Relaxed structures: Ru2CoAl3

One point defect at a time was put into Ru2CoAl3: Ru-on-Al antisite (8-fold site); Al-on-Ru antisite (site 2 of 2); C interstitial. The perfect cell has 24 atoms. Its lattice was held, and the atoms relaxed.

Ru2CoAl3 (P4/nmm), relaxed in r2SCAN:
{"group": "P4/nmm", "origin": 2, "cell": {"a": 4.145, "c": 8.839}, "sites": [["Al", "2b", 0.25, 0.75, 0.5], ["Al", "4f", 0.25, 0.75, 0.1709], ["Co", "2c", 0.25, 0.25, 0.3361], ["Ru", "2c", 0.25, 0.25, 0.0012], ["Ru", "2c", 0.25, 0.25, 0.6626]]}

Ru2CoAl3 (P4/nmm), relaxed in r2SCAN+rVV10:
{"group": "P4/nmm", "origin": 2, "cell": {"a": 4.137, "c": 8.822}, "sites": [["Al", "2b", 0.25, 0.75, 0.5], ["Al", "4f", 0.25, 0.75, 0.171], ["Co", "2c", 0.25, 0.25, 0.6639], ["Ru", "2c", 0.25, 0.25, 0.3374], ["Ru", "2c", 0.25, 0.25, 0.9988]]}

A neutral Ru-on-Al antisite (8-fold site) in Ru2CoAl3 (P4/nmm), 24-atom cell, spin-polarized, relaxed in r2SCAN:
{"group": "I-42m", "cell": {"a": 5.863, "c": 17.678}, "sites": [["Al", "2b", 0, 0, 0.5], ["Al", "4c", 0, 0.5, 0], ["Al", "4e", 0, 0, 0.1654], ["Al", "4e", 0, 0, 0.333], ["Al", "8h", 0, 0.5, 0.1658], ["Co", "8i", 0.2478, 0.2478, 0.4172], ["Ru", "2a", 0, 0, 0], ["Ru", "8i", 0.2495, 0.2495, 0.7504], ["Ru", "8i", 0.2499, 0.2499, 0.5816]]}

A neutral Ru-on-Al antisite (8-fold site) in Ru2CoAl3 (P4/nmm), 24-atom cell, spin-polarized, relaxed in PBEsol:
{"group": "I-42m", "cell": {"a": 5.856, "c": 17.625}, "sites": [["Al", "2b", 0, 0, 0.5], ["Al", "4c", 0, 0.5, 0], ["Al", "4e", 0, 0, 0.1646], ["Al", "4e", 0, 0, 0.3331], ["Al", "8h", 0, 0.5, 0.1655], ["Co", "8i", 0.2469, 0.2469, 0.4171], ["Ru", "2a", 0, 0, 0], ["Ru", "8i", 0.2499, 0.2499, 0.7501], ["Ru", "8i", 0.25, 0.25, 0.5815]]}

A neutral Ru-on-Al antisite (8-fold site) in Ru2CoAl3 (P4/nmm), 24-atom cell, spin-polarized, relaxed in r2SCAN+rVV10:
{"group": "I-42m", "cell": {"a": 5.85, "c": 17.644}, "sites": [["Al", "2b", 0, 0, 0.5], ["Al", "4c", 0, 0.5, 0], ["Al", "4e", 0, 0, 0.1653], ["Al", "4e", 0, 0, 0.3331], ["Al", "8h", 0, 0.5, 0.1657], ["Co", "8i", 0.2479, 0.2479, 0.4172], ["Ru", "2a", 0, 0, 0], ["Ru", "8i", 0.2495, 0.2495, 0.7504], ["Ru", "8i", 0.2498, 0.2498, 0.5816]]}

A neutral Al-on-Ru antisite (site 2 of 2) in Ru2CoAl3 (P4/nmm), 24-atom cell, relaxed in r2SCAN:
{"group": "I4mm", "cell": {"a": 5.863, "c": 17.678}, "sites": [["Al", "2a", 0, 0, 0.7492], ["Al", "8c", 0.2385, 0.2385, 0.1614], ["Al", "8c", 0.2402, 0.2402, 0.3384], ["Al", "8c", 0.2472, 0.2472, 0.5003], ["Co", "2a", 0, 0, 0.4211], ["Co", "2a", 0, 0, 0.9129], ["Co", "4b", 0, 0.5, 0.0823], ["Ru", "2a", 0, 0, 0.0769], ["Ru", "2a", 0, 0, 0.2504], ["Ru", "2a", 0, 0, 0.5889], ["Ru", "4b", 0, 0.5, 0.2489], ["Ru", "4b", 0, 0.5, 0.4188]]}

A neutral Al-on-Ru antisite (site 2 of 2) in Ru2CoAl3 (P4/nmm), 24-atom cell, relaxed in PBEsol:
{"group": "I4mm", "cell": {"a": 5.856, "c": 17.625}, "sites": [["Al", "2a", 0, 0, 0.7491], ["Al", "8c", 0.2382, 0.2382, 0.1613], ["Al", "8c", 0.2401, 0.2401, 0.3385], ["Al", "8c", 0.2468, 0.2468, 0.5003], ["Co", "2a", 0, 0, 0.4213], ["Co", "2a", 0, 0, 0.9125], ["Co", "4b", 0, 0.5, 0.0823], ["Ru", "2a", 0, 0, 0.0764], ["Ru", "2a", 0, 0, 0.2503], ["Ru", "2a", 0, 0, 0.5895], ["Ru", "4b", 0, 0.5, 0.2491], ["Ru", "4b", 0, 0.5, 0.4188]]}

A neutral Al-on-Ru antisite (site 2 of 2) in Ru2CoAl3 (P4/nmm), 24-atom cell, relaxed in r2SCAN+rVV10:
{"group": "I4mm", "cell": {"a": 5.85, "c": 17.644}, "sites": [["Al", "2a", 0, 0, 0.7492], ["Al", "8c", 0.2386, 0.2386, 0.1614], ["Al", "8c", 0.2403, 0.2403, 0.3384], ["Al", "8c", 0.2472, 0.2472, 0.5003], ["Co", "2a", 0, 0, 0.4211], ["Co", "2a", 0, 0, 0.913], ["Co", "4b", 0, 0.5, 0.0823], ["Ru", "2a", 0, 0, 0.0769], ["Ru", "2a", 0, 0, 0.2504], ["Ru", "2a", 0, 0, 0.5888], ["Ru", "4b", 0, 0.5, 0.2489], ["Ru", "4b", 0, 0.5, 0.4188]]}

A neutral C interstitial in Ru2CoAl3 (P4/nmm), 24-atom cell, relaxed in r2SCAN:
{"group": "I-42m", "cell": {"a": 5.863, "c": 17.678}, "sites": [["Al", "4d", 0, 0.5, 0.25], ["Al", "4e", 0, 0, 0.0855], ["Al", "4e", 0, 0, 0.2488], ["Al", "4e", 0, 0, 0.3931], ["Al", "8h", 0, 0.5, 0.0875], ["C", "2b", 0, 0, 0.5], ["Co", "8i", 0.2464, 0.2464, 0.8307], ["Ru", "8i", 0.245, 0.245, 0.17], ["Ru", "8i", 0.245, 0.245, 0.4994]]}

A neutral C interstitial in Ru2CoAl3 (P4/nmm), 24-atom cell, relaxed in PBEsol:
{"group": "I-42m", "cell": {"a": 5.856, "c": 17.625}, "sites": [["Al", "4d", 0, 0.5, 0.25], ["Al", "4e", 0, 0, 0.0853], ["Al", "4e", 0, 0, 0.2489], ["Al", "4e", 0, 0, 0.3928], ["Al", "8h", 0, 0.5, 0.0876], ["C", "2b", 0, 0, 0.5], ["Co", "8i", 0.2458, 0.2458, 0.8306], ["Ru", "8i", 0.2444, 0.2444, 0.1699], ["Ru", "8i", 0.2447, 0.2447, 0.4996]]}

A neutral C interstitial in Ru2CoAl3 (P4/nmm), 24-atom cell, relaxed in r2SCAN+rVV10:
{"group": "I-42m", "cell": {"a": 5.85, "c": 17.644}, "sites": [["Al", "4d", 0, 0.5, 0.25], ["Al", "4e", 0, 0, 0.0856], ["Al", "4e", 0, 0, 0.2488], ["Al", "4e", 0, 0, 0.3931], ["Al", "8h", 0, 0.5, 0.0875], ["C", "2b", 0, 0, 0.5], ["Co", "8i", 0.2464, 0.2464, 0.8307], ["Ru", "8i", 0.2449, 0.2449, 0.17], ["Ru", "8i", 0.2452, 0.2452, 0.4994]]}
